Relaxed structures: Hf3InO

Biaxial strain was applied to Hf3InO in the (001) plane. Positive strain is tensile. Indices refer to the conventional cell of the ordered crystal (Cmcm). The atoms and the rest of the lattice relaxed, so that the only stress is the imposed one.

Hf3InO (Cmcm), -3% biaxial strain in the (001) plane, relaxed in r2SCAN (VASP):
{"group": "Cmcm", "cell": {"a": 3.166, "b": 11.146, "c": 9.631}, "sites": [["Hf", "4c", 0, 0.0241, 0.25], ["Hf", "8f", 0, 0.3698, 0.0208], ["In", "4c", 0, 0.2469, 0.75], ["O", "4a", 0, 0, 0]]}

Hf3InO (Cmcm), -3% biaxial strain in the (001) plane, relaxed in PBEsol (VASP):
{"group": "Cmcm", "cell": {"a": 3.154, "b": 11.107, "c": 9.519}, "sites": [["Hf", "4c", 0, 0.024, 0.25], ["Hf", "8f", 0, 0.3701, 0.0223], ["In", "4c", 0, 0.2479, 0.75], ["O", "4a", 0, 0, 0]]}

Hf3InO (Cmcm), -1.5% biaxial strain in the (001) plane, relaxed in r2SCAN (VASP):
{"group": "Cmcm", "cell": {"a": 3.215, "b": 11.319, "c": 9.514}, "sites": [["Hf", "4c", 0, 0.0256, 0.25], ["Hf", "8f", 0, 0.371, 0.0217], ["In", "4c", 0, 0.2472, 0.75], ["O", "4a", 0, 0, 0]]}

Hf3InO (Cmcm), -1.5% biaxial strain in the (001) plane, relaxed in PBEsol (VASP):
{"group": "Cmcm", "cell": {"a": 3.202, "b": 11.279, "c": 9.399}, "sites": [["Hf", "4c", 0, 0.0254, 0.75], ["Hf", "8f", 0, 0.3714, 0.5235], ["In", "4c", 0, 0.2483, 0.25], ["O", "4a", 0, 0, 0]]}

Hf3InO (Cmcm), +1.5% biaxial strain in the (001) plane, relaxed in r2SCAN (VASP):
{"group": "Cmcm", "cell": {"a": 3.313, "b": 11.663, "c": 9.242}, "sites": [["Hf", "4c", 0, 0.0299, 0.75], ["Hf", "8f", 0, 0.3735, 0.5262], ["In", "4c", 0, 0.249, 0.25], ["O", "4a", 0, 0, 0]]}

Hf3InO (Cmcm), +1.5% biaxial strain in the (001) plane, relaxed in PBEsol (VASP):
{"group": "Cmcm", "cell": {"a": 3.3, "b": 11.622, "c": 9.134}, "sites": [["Hf", "4c", 0, 0.0294, 0.25], ["Hf", "8f", 0, 0.3743, 0.0281], ["In", "4c", 0, 0.2503, 0.75], ["O", "4a", 0, 0, 0]]}

Hf3InO (Cmcm), +3% biaxial strain in the (001) plane, relaxed in r2SCAN (VASP):
{"group": "Cmcm", "cell": {"a": 3.361, "b": 11.836, "c": 9.084}, "sites": [["Hf", "4c", 0, 0.033, 0.75], ["Hf", "8f", 0, 0.375, 0.5302], ["In", "4c", 0, 0.2508, 0.25], ["O", "4a", 0, 0, 0]]}

Hf3InO (Cmcm), +3% biaxial strain in the (001) plane, relaxed in PBEsol (VASP):
{"group": "Cmcm", "cell": {"a": 3.349, "b": 11.794, "c": 8.978}, "sites": [["Hf", "4c", 0, 0.0326, 0.75], ["Hf", "8f", 0, 0.376, 0.5324], ["In", "4c", 0, 0.2522, 0.25], ["O", "4a", 0, 0, 0]]}

Hf3InO (Cmcm), +3% biaxial strain in the (001) plane, other dimensions held, relaxed in r2SCAN (VASP):
{"group": "Cmcm", "cell": {"a": 3.361, "b": 11.836, "c": 9.384}, "sites": [["Hf", "4c", 0, 0.0295, 0.75], ["Hf", "8f", 0, 0.375, 0.5246], ["In", "4c", 0, 0.2481, 0.25], ["O", "4a", 0, 0, 0]]}

Hf3InO (Cmcm), +3% biaxial strain in the (001) plane, other dimensions held, relaxed in PBEsol (VASP):
{"group": "Cmcm", "cell": {"a": 3.349, "b": 11.794, "c": 9.269}, "sites": [["Hf", "4c", 0, 0.029, 0.75], ["Hf", "8f", 0, 0.3759, 0.5267], ["In", "4c", 0, 0.2495, 0.25], ["O", "4a", 0, 0, 0]]}
